Relaxed structures: CdSe

The amount of Ti in CdSe was varied, by putting it in place of one Cd atom in cells of 36, 16 and 8 atoms. In each cell the atoms and the lattice relaxed.

Ti substituting for Cd in CdSe (P63mc), 5.56% Ti, spin-polarized, relaxed in r2SCAN:
{"group": "R3m", "cell": {"a": 13.013, "c": 21.225}, "sites": [["Cd", "3a", 0, 0, 0.2227], ["Cd", "3a", 0, 0, 0.5562], ["Cd", "9b", 0.2214, 0.1107, 0.0549], ["Cd", "9b", 0.2221, 0.111, 0.3891], ["Cd", "9b", 0.2221, 0.111, 0.7231], ["Cd", "18c", 0.0006, 0.3338, 0.8892], ["Se", "3a", 0, 0, 0.0094], ["Se", "3a", 0, 0, 0.3477], ["Se", "3a", 0, 0, 0.6814], ["Se", "9b", 0.2164, 0.1082, 0.8493], ["Se", "9b", 0.2217, 0.1109, 0.1802], ["Se", "9b", 0.2222, 0.1111, 0.5145], ["Se", "18c", 0.0003, 0.3334, 0.3479], ["Ti", "3a", 0, 0, 0.8877]]}

Ti substituting for Cd in CdSe (P63mc), 5.56% Ti, spin-polarized, relaxed in PBEsol:
{"group": "R3m", "cell": {"a": 12.893, "c": 21.047}, "sites": [["Cd", "3a", 0, 0, 0.2229], ["Cd", "3a", 0, 0, 0.5563], ["Cd", "9b", 0.2208, 0.1104, 0.0546], ["Cd", "9b", 0.2219, 0.1109, 0.7234], ["Cd", "9b", 0.2222, 0.1111, 0.3893], ["Cd", "18c", 0.0009, 0.3338, 0.8893], ["Se", "3a", 0, 0, 0.0076], ["Se", "3a", 0, 0, 0.3479], ["Se", "3a", 0, 0, 0.6814], ["Se", "9b", 0.2147, 0.1074, 0.8497], ["Se", "9b", 0.2215, 0.1107, 0.1798], ["Se", "9b", 0.2222, 0.4444, 0.1813], ["Se", "18c", 0.0004, 0.3334, 0.348], ["Ti", "3a", 0, 0, 0.8871]]}

Ti substituting for Cd in CdSe (P63mc), 12.5% Ti, spin-polarized, relaxed in r2SCAN:
16
Lattice="-4.3321 0.0006 -7.058 4.3321 0.0006 -7.058 4.3321 -7.5017 0.0006" pbc="T T T"
Se 4.332 -5.005 -11.534
Se 2.164 -1.248 -11.453
Cd 2.18 -6.245 -10.578
Cd 0 -2.497 -10.569
Se 2.131 -6.225 -7.911
Se 6.533 -6.225 -7.911
Se 0 -2.546 -7.902
Se 4.332 -2.504 -7.938
Ti 0 -5.004 -7.083
Cd -2.165 -1.246 -7.057
Cd 2.165 -1.246 -7.057
Cd 4.332 -5.004 -7.046
Se 4.332 -5.002 -4.39
Se 2.168 -1.248 -4.395
Cd 2.152 -6.245 -3.52
Cd 0 -2.514 -3.537

Ti substituting for Cd in CdSe (P63mc), 12.5% Ti, spin-polarized, relaxed in PBEsol:
16
Lattice="-4.2916 0.0005 -7.0136 4.2916 0.0005 -7.0136 4.2916 -7.4258 0.0005" pbc="T T T"
Se 4.292 -4.962 -11.522
Se 2.131 -1.235 -11.372
Cd 2.154 -6.179 -10.513
Cd 0 -2.483 -10.473
Se 2.082 -6.139 -7.852
Se 6.501 -6.139 -7.852
Se 4.292 -2.478 -7.923
Se 0 -2.559 -7.816
Ti 0 -4.961 -7.043
Cd 4.292 -4.935 -6.994
Cd -2.164 -1.238 -6.998
Cd 2.164 -1.238 -6.998
Se 4.292 -4.949 -4.366
Se 2.161 -1.235 -4.359
Cd 2.138 -6.179 -3.499
Cd 0 -2.488 -3.545

Ti substituting for Cd in CdSe (P63mc), 25% Ti, spin-polarized, relaxed in r2SCAN:
8
Lattice="4.3275 0 0 -2.1637 3.7477 0 0 0 14.0376" pbc="T T T"
Se 0 2.498 2.563
Cd 2.164 1.249 3.479
Se 2.164 1.249 6.137
Cd 0 2.498 7.026
Se 0 2.498 9.69
Cd 2.164 1.249 10.579
Se 2.164 1.249 13.254
Ti 0 2.498 14.001

Ti substituting for Cd in CdSe (P63mc), 25% Ti, spin-polarized, relaxed in PBEsol:
8
Lattice="4.2721 0 0 -2.136 3.6997 0 0 0 13.8098" pbc="T T T"
Se 0 2.466 2.461
Cd 2.136 1.233 3.386
Se 2.136 1.233 6.023
Cd 0 2.466 6.915
Se 0 2.466 9.566
Cd 2.136 1.233 10.452
Se 2.136 1.233 13.118
Ti 0 2.466 13.726
